Relaxed structures: YAlO3

In YAlO3, every Y atom was replaced by Sc, Ga, In or Lu. Each began in the structure of YAlO3, and the atoms and the lattice relaxed within its symmetry.

YAlO3 (R-3c), relaxed in vdW-DF-cx (SIESTA):
{"group": "R-3c", "cell": {"a": 5.277, "c": 12.647}, "sites": [["Al", "6b", 0, 0, 0], ["O", "18e", 0, 0.4243, 0.75], ["Y", "6a", 0, 0, 0.25]]}

ScAlO3 (R-3c), unstable to distortion according to a learned potential, relaxed in PBEsol (VASP):
{"group": "R-3c", "cell": {"a": 5.124, "c": 12.431}, "sites": [["Al", "6b", 0, 0, 0], ["O", "18e", 0, 0.3958, 0.75], ["Sc", "6a", 0, 0, 0.25]]}

GaAlO3 (R-3c), unstable to distortion according to a learned potential, relaxed in PBEsol (VASP):
{"group": "R-3c", "cell": {"a": 4.952, "c": 13.035}, "sites": [["Al", "6b", 0, 0, 0], ["Ga", "6a", 0, 0, 0.25], ["O", "18e", 0, 0.3689, 0.75]]}

GaAlO3 (R-3c), unstable to distortion according to a learned potential, relaxed in r2SCAN (our DFT code):
{"group": "R-3c", "cell": {"a": 4.939, "c": 13.062}, "sites": [["Al", "6b", 0, 0, 0], ["Ga", "6a", 0, 0, 0.25], ["O", "18e", 0, 0.3683, 0.75]]}

InAlO3 (R-3c), unstable to distortion according to a learned potential, relaxed in PBEsol (VASP):
{"group": "R-3c", "cell": {"a": 5.182, "c": 12.843}, "sites": [["Al", "6b", 0, 0, 0], ["In", "6a", 0, 0, 0.25], ["O", "18e", 0, 0.3995, 0.75]]}

InAlO3 (R-3c), unstable to distortion according to a learned potential, relaxed in vdW-DF-cx (SIESTA):
{"group": "R-3c", "cell": {"a": 5.215, "c": 12.884}, "sites": [["Al", "6b", 0, 0, 0], ["In", "6a", 0, 0, 0.25], ["O", "18e", 0, 0.4008, 0.75]]}

LuAlO3 (R-3c), unstable to distortion according to a learned potential, relaxed in PBEsol (VASP):
{"group": "R-3c", "cell": {"a": 5.231, "c": 12.504}, "sites": [["Al", "6b", 0, 0, 0], ["Lu", "6a", 0, 0, 0.25], ["O", "18e", 0, 0.4165, 0.75]]}

LuAlO3 (R-3c), unstable to distortion according to a learned potential, relaxed in PBE (our DFT code):
{"group": "R-3c", "cell": {"a": 5.277, "c": 12.668}, "sites": [["Al", "6b", 0, 0, 0], ["Lu", "6a", 0, 0, 0.25], ["O", "18e", 0, 0.4152, 0.75]]}

InAlO3 (R-3c), held on the lattice of YAlO3, relaxed in PBEsol (VASP):
{"group": "R-3c", "cell": {"a": 5.257, "c": 12.597}, "sites": [["Al", "6b", 0, 0, 0], ["In", "6a", 0, 0, 0.25], ["O", "18e", 0, 0.3973, 0.75]]}

InAlO3 (R-3c), held on the lattice of YAlO3, relaxed in PBE (our DFT code):
{"group": "R-3c", "cell": {"a": 5.306, "c": 12.754}, "sites": [["Al", "6b", 0, 0, 0], ["In", "6a", 0, 0, 0.25], ["O", "18e", 0, 0.3967, 0.75]]}

InAlO3 (R-3c), held on the lattice of YAlO3, relaxed in r2SCAN (our DFT code):
{"group": "R-3c", "cell": {"a": 5.26, "c": 12.638}, "sites": [["Al", "6b", 0, 0, 0], ["In", "6a", 0, 0, 0.25], ["O", "18e", 0, 0.3969, 0.75]]}
